Orthorhombic HfZr2Nb2C4N from first principles

This crystal was modelled from HfZr2Nb2N5 (Immm; itself made from ZrN by substitution) by replacing 80% of the N by C in an ordered pattern.

How was it computed?
Structure relaxed by PBEsol in the program VASP. Relaxed separately: the machine-learned potential PET-OMat-S.

Computing times, on virtual CPUs of a shared server
Method | k-points | One run
PBEsol (VASP) | 9×9×9 | 2.9 min on 6 CPUs
PET-OMat-S | n/a | under 1 s on 1 CPU
One run is the wall time to compute the 10-atom cell from scratch, at fixed geometry with those k-points, plus any analysis of its bands, orbitals and charges, which differs between methods.

The density of states is a broadened average over interpolated bands, and can be 20% or more from the value at the Fermi level itself. The formation energy's elemental references include diamond-cubic C.

Where are the atoms?
Orthorhombic, Imm2 (No. 44), with a = 3.215 Å, b = 4.552 Å, c = 16.072 Å
C 2a (0, 0, 0.9982), 2a (0, 0, 0.3967), 2a (0, 0, 0.2038), 2a (0, 0, 0.6039)
N 2a (0, 0, 0.7975)
Zr 2b (1/2, 0, 0.1023), 2b (0, 1/2, 0.3984)
Nb 2b (1/2, 0, 0.2994), 2b (0, 1/2, 0.1993)
Hf 2b (0, 1/2, 0.0005)

What is known of its stability?
At 0 K, PET-OMat-S finds it unstable, with imaginary vibration in a supercell of 80 atoms (down to 33i cm⁻¹).

What does the calculation predict?
Method | Formation energy (eV/atom) | Volume per atom (Å³) | Bulk modulus (GPa) | Density of states within 0.4 eV of E_F (states/eV per atom)
PBEsol | −0.991 | 11.76 | n/a | 0.31
PET-OMat-S | −0.919 | 12.14 | 250 | n/a

It has no band gap in PBEsol.